Triclinic AgAu3Hg4SeS3 from first principles

AgAu3Hg4SeS3 was modelled from AuHgS (C2/m) by replacing 25% of the Au by Ag in an ordered pattern, then replacing 25% of the S by Se in an ordered pattern.

PBEsol: plane-wave DFT (VASP), gave the structure
HSE06: hybrid DFT (VASP), at the PBEsol geometry
PET-MAD-S 1.6: machine-learned potential, relaxed for itself

Computing times, on virtual CPUs of a shared Intel Xeon server
Method | k-points | One run
PBEsol (VASP) | 4×4×4 | 3.1 min on 2 CPUs
r2SCAN (VASP) | 4×4×4 | 2.9 min on 6 CPUs
r2SCANh (VASP) | 3×3×2 | 4.5 min on 16 CPUs
HSE06 (VASP) | 3×3×2 | 4.2 min on 16 CPUs
PET-MAD-S 1.6 | n/a | under 1 s on 1 CPU
One run is the wall time to compute the 12-atom cell from scratch, at fixed geometry with those k-points, plus any analysis of its bands, orbitals and charges, which differs between methods.

Spin-orbit coupling is left out of the properties listed below, though the crystal holds Hg. The formation energy's elemental references include the S8 molecule.

The crystal is triclinic (P1). Its primitive cell in fractional coordinates:
a, b, c = 6.255, 7.036, 7.176 Å; α, β, γ = 113.41°, 88.25°, 92.28°
Se 0.29 0.9095 0.7591
S 0.7723 0.4116 0.777
S 0.219 0.5931 0.2412
S 0.7266 0.0926 0.2283
Ag 0.2462 0.7495 0.007
Au 0.7483 0.2547 0.0049
Au 0.2438 0.2592 0.0049
Au 0.7499 0.753 0.0006
Hg 0.9207 0.8014 0.6016
Hg 0.4189 0.316 0.6165
Hg 0.5833 0.6692 0.3725
Hg 0.081 0.1902 0.3863

Property | Method and value
Band gap (eV) | PBEsol gives 0.39, HSE06 gives 1.11
Formation energy (eV/atom) | PBEsol gives −0.080, PET-MAD-S 1.6 gives −0.180
Volume per atom (Å³) | PBEsol gives 24.13, PET-MAD-S 1.6 gives 25.31
Bulk modulus (GPa) | PET-MAD-S 1.6 gives 29
Harmonic-mean electron mass (m_e) | PBEsol gives 0.199
Harmonic-mean hole mass (m_e) | PBEsol gives 0.23

In PBEsol the gap is direct in this ordered cell.

At 0 K, PET-MAD-S 1.6 finds no imaginary vibration in a supercell of 24 atoms.